Relaxed structures: CoAg2Al2

Films of CoAg2Al2 were cut with (100) or (110) faces. Each has the bulk's composition, and bare surfaces. The in-plane lattice was held at the bulk's, and all atoms relaxed.

The (100) surface of CoAg2Al2 (I4mm), 11.8 Å film, spin-polarized, relaxed in r2SCAN:
40
Lattice="16.4023 0 0 0 3.0048 0 0 0 23.3412" pbc="T T F"
Al 2.607 1.502 5.909
Co 5.097 1.502 6.37
Ag 11.673 1.502 6.507
Ag 0.48 0 6.603
Ag 7.896 1.502 6.566
Al 14.616 1.502 6.852
Al 9.855 0 7.746
Ag 3.416 0 8.008
Al 6.201 0 8.029
Co 13.211 0 8.04
Al 1.383 1.502 8.961
Ag 8.115 1.502 9.537
Ag 11.422 1.502 9.488
Co 5.09 1.502 9.554
Al 14.279 1.502 9.552
Ag 16.286 0 10.704
Ag 3.174 0 10.808
Al 6.28 0 10.976
Al 9.81 0 11.007
Co 13.134 0 11.053
Al 1.608 1.502 12.334
Co 4.933 1.502 12.288
Al 14.481 1.502 12.365
Ag 11.375 1.502 12.533
Ag 8.085 1.502 12.637
Al 6.078 0 13.789
Co 13.291 0 13.787
Ag 16.316 0 13.805
Ag 3.221 0 13.853
Al 9.584 0 14.381
Co 5.01 1.502 15.301
Ag 11.618 1.502 15.334
Al 14.402 1.502 15.312
Al 1.654 1.502 15.595
Al 6.415 0 16.489
Ag 8.681 1.502 16.738
Ag 3.472 0 16.834
Ag 16.097 0 16.775
Co 13.298 0 16.971
Al 10.808 0 17.432

The (100) surface of CoAg2Al2 (I4mm), 11.8 Å film, spin-polarized, relaxed in PBEsol:
40
Lattice="16.5243 0 0 0 2.9558 0 0 0 23.3412" pbc="T T F"
Al 2.744 1.478 5.901
Ag 0.555 0 6.612
Ag 7.891 1.478 6.581
Ag 11.836 1.478 6.618
Co 4.99 1.478 6.712
Al 14.821 1.478 6.945
Al 9.896 0 7.688
Ag 3.262 0 8.112
Al 6.241 0 8.058
Co 13.393 0 8.144
Al 1.198 1.478 8.945
Co 5.076 1.478 9.511
Ag 8.173 1.478 9.525
Ag 11.544 1.478 9.474
Al 14.507 1.478 9.635
Ag 3.203 0 10.865
Al 6.244 0 10.934
Al 9.925 0 10.938
Ag 16.485 0 10.851
Co 13.258 0 11.017
Co 4.996 1.478 12.324
Al 1.663 1.478 12.403
Al 14.506 1.478 12.407
Ag 8.223 1.478 12.491
Ag 11.465 1.478 12.476
Al 6.244 0 13.706
Co 13.338 0 13.83
Ag 16.435 0 13.816
Ag 3.282 0 13.867
Al 9.46 0 14.396
Co 5.131 1.478 15.197
Ag 11.524 1.478 15.229
Al 14.503 1.478 15.283
Al 1.634 1.478 15.653
Al 6.559 0 16.397
Co 13.253 0 16.629
Ag 3.574 0 16.723
Ag 8.817 1.478 16.729
Ag 16.153 0 16.76
Al 11.006 0 17.44

The (110) surface of CoAg2Al2 (I4mm), 14.6 Å film, spin-polarized, relaxed in r2SCAN:
35
Lattice="8.4717 -0.0527 0 -1.0401 4.1202 0 0 0 25.5354" pbc="T T F"
Ag -0.443 2.08 6.313
Al 5.78 3.651 6.328
Al 1.738 0.439 6.382
Ag 4.677 1.181 6.366
Co 2.459 2.812 6.435
Co 2.997 0.757 8.439
Al 6.315 1.594 8.461
Ag 4.146 3.238 8.524
Ag 0.078 0.02 8.569
Al 1.339 2.529 8.551
Al 1.923 0.485 10.624
Ag 4.67 1.179 10.617
Co 2.488 2.819 10.646
Al 5.767 3.647 10.638
Ag -0.419 2.086 10.658
Ag 0.115 0.029 12.768
Co 3 0.757 12.768
Al 6.287 1.587 12.768
Al 1.382 2.54 12.768
Ag 4.151 3.239 12.768
Al 1.923 0.485 14.912
Ag 4.67 1.179 14.919
Ag -0.419 2.086 14.877
Co 2.488 2.819 14.889
Al 5.767 3.647 14.897
Ag 0.078 0.02 16.966
Al 1.339 2.529 16.984
Ag 4.146 3.238 17.011
Co 2.997 0.757 17.096
Al 6.315 1.594 17.075
Co 2.459 2.812 19.101
Al 1.738 0.439 19.153
Ag 4.677 1.181 19.169
Ag -0.443 2.08 19.222
Al 5.78 3.651 19.208

The (110) surface of CoAg2Al2 (I4mm), 14.6 Å film, spin-polarized, relaxed in PBEsol:
35
Lattice="8.5224 -0.0042 0 -1.0231 4.053 0 0 0 25.5354" pbc="T T F"
Ag 4.659 1.176 6.439
Al 5.773 3.613 6.39
Al 1.921 0.485 6.457
Ag -0.337 2.071 6.476
Co 2.5 2.787 6.683
Al 6.336 1.6 8.476
Ag 0.059 0.015 8.573
Co 3.016 0.761 8.61
Ag 4.195 3.215 8.627
Al 1.365 2.5 8.657
Al 1.908 0.482 10.671
Ag 4.71 1.189 10.683
Ag -0.449 2.042 10.674
Co 2.498 2.786 10.714
Al 5.83 3.627 10.658
Ag 0.08 0.02 12.768
Co 2.985 0.754 12.768
Al 6.342 1.601 12.768
Al 1.371 2.502 12.768
Ag 4.198 3.215 12.768
Co 2.498 2.786 14.822
Al 1.908 0.482 14.865
Ag 4.71 1.189 14.852
Ag -0.449 2.042 14.861
Al 5.83 3.627 14.878
Co 3.016 0.761 16.925
Al 1.365 2.5 16.879
Ag 4.195 3.215 16.909
Ag 0.059 0.015 16.962
Al 6.336 1.6 17.059
Co 2.5 2.787 18.852
Al 1.921 0.485 19.079
Ag 4.659 1.176 19.096
Ag -0.337 2.071 19.059
Al 5.773 3.613 19.145
